Orthorhombic Ir3NiSi2 from first principles

This crystal was built from Ir3NiSi2 (P-4m2) by rearranging the Ni and Ir atoms into a pattern of space group Fmmm.

Method
VASP relaxed the cell in r2SCAN, with PBE PAW potentials (Si, Ni, Ir), a 450 eV cutoff, Gaussian smearing of 0.1 eV. That geometry also served for the hybrid HSE06 (VASP). A copy was also relaxed with PBEsol (VASP) and the machine-learned potential MACE-MPA-0.

Computing times, on virtual CPUs of a shared Intel Xeon server
Method | k-points | One run
r2SCAN (VASP) | 6×6×6 | not given
r2SCAN (GPAW) | 6×6×6 | 7 min on 8 CPUs
PBEsol (VASP) | 6×6×6 | not given
r2SCAN-L (VASP) | 6×6×6 | not given
HSE06 (VASP) | 6×6×6 | not given
MACE-MPA-0 | n/a | under 1 s on 1 CPU
One run is the wall time to compute the 12-atom cell from scratch, at fixed geometry with those k-points, plus any analysis of its bands, orbitals and charges, which differs between methods. HSE06 (VASP) takes its exact exchange from every second k-point along each axis.

The properties listed below are for a state with no moment on Ni. HSE06 tends to make a metal's bands too wide and its moments too large, so a GGA is often nearer to measurement. The density of states is a broadened average over interpolated bands, and can be 20% or more from the value at the Fermi level itself.

Structure
The crystal is orthorhombic (Fmmm). Its primitive cell in extended XYZ format, in Å:
12
Lattice="-3.9399 3.9024 0 -3.9399 -3.9024 0 3.9399 0 5.5685" pbc="T T T"
Si -3.94 -1.938 1.371
Si -3.94 1.938 1.371
Si 1.97 0 4.155
Si -1.97 0 4.155
Ni 0 0 0.02
Ni 0 0 2.722
Ir 0 0 5.485
Ir -1.97 1.951 5.554
Ir -1.97 -1.951 5.554
Ir -1.97 -1.951 2.757
Ir -1.97 1.951 2.757
Ir -3.94 0 2.826

Stability
At 0 K, MACE-MPA-0 finds no imaginary vibration at the zone centre. In r2SCAN another ordering, of space group I-42d, lies 15 meV/atom lower.

Properties
Formation energy (eV/atom): r2SCAN gives −0.533, PBEsol gives −0.482, MACE-MPA-0 gives −0.485
Volume per atom (Å³): r2SCAN gives 14.27, PBEsol gives 14.14, MACE-MPA-0 gives 14.48
Bulk modulus (GPa): MACE-MPA-0 gives 207
Density of states within 0.4 eV of E_F (states/eV per atom): r2SCAN gives 0.59, HSE06 gives 0.38, PBEsol gives 0.67

It has no band gap in r2SCAN, and the states at the Fermi level are mainly Ir d and Ni d. It has none in HSE06 either.